GdW4Si2 (Pnnm)

The starting structure is that of NdRe4Si2 (Pnnm), with Nd replaced by Gd, and Re replaced by W.

VASP relaxed the atoms and the lattice in PBE+U, with PBE PAW potentials (Si, Gd, W_sv), a 520 eV cutoff, Gaussian smearing of 0.1 eV, U = 6 eV on Gd f and 4×2×6 k-points along the computed cell's own vectors. The spins are collinear and spin–orbit coupling is left out, so no moment has an orbital part. An atom's moment is the part within a sphere round it, so the atoms' moments needn't add up to the cell's. In a test, a search of spin orders like the one below ended with antiparallel spins for three in four known antiferromagnets, and with parallel ones for seven in eight ferromagnets.

Computing times, on virtual CPUs of a shared server
Method | k-points | Work | Runs | Total CPU time
PBE+U (VASP) | 4×2×6 | 1 cell of 28 atoms, relaxed | 5 | 36 h
A total includes any relaxation, mostly from another method's geometry, and further runs for band edges, spin states, other properties or references, whose cells and meshes can differ.

The PBE+U formation energy is against the pure elements, each relaxed by the same method, and has no fitted corrections. In a test on known compounds, such values lay typically 0.05 eV per atom from measured enthalpies, and over 0.18 in one case of ten. It doesn't show whether the crystal is stable against other compounds.

The crystal is orthorhombic, Pnnm (No. 58), with a = 7.069 Å, b = 16.410 Å, c = 4.383 Å. These and the sites are of the conventional cell, and the computed one has 28 atoms.

Element | Site | Position | Spin moment in PBE+U (μB)
Si | 4g | 0.1699, 0.5302, 0 | −0.01
Si | 4g | 0.3446, 0.2752, 0 | −0.01
Gd | 4g | 0.6009, 0.1174, 0 | 6.91
W | 4g | 0.1422, 0.0549, 0 | 0.00
W | 4g | 0.2612, 0.6867, 0 | −0.02
W | 4g | 0.4436, 0.4245, 0 | 0.01
W | 4g | 0.0267, 0.2058, 0 | 0.01

Net spin moment of the 28-atom cell: PBE+U gives 28.82 μB
Formation energy: PBE+U gives −0.085 eV/atom
Volume: PBE+U gives 18.16 Å³ per atom

In PBE+U the state given has parallel spins, and no gap or one of under 0.1 eV. Its spins started with sizes of 7 μB on Gd. The crystal was first relaxed from a start with parallel spins, and two other patterns of signs were then tried at that geometry. The first state is the one given. The nearest other had antiparallel spins that cancel, and lay within 1 meV per atom of Gd of it, above or below. So small a difference leaves the true order open. The relaxation kept the symmetry of the atoms and their starting spins. Any distortions of under 0.02 Å were then averaged out.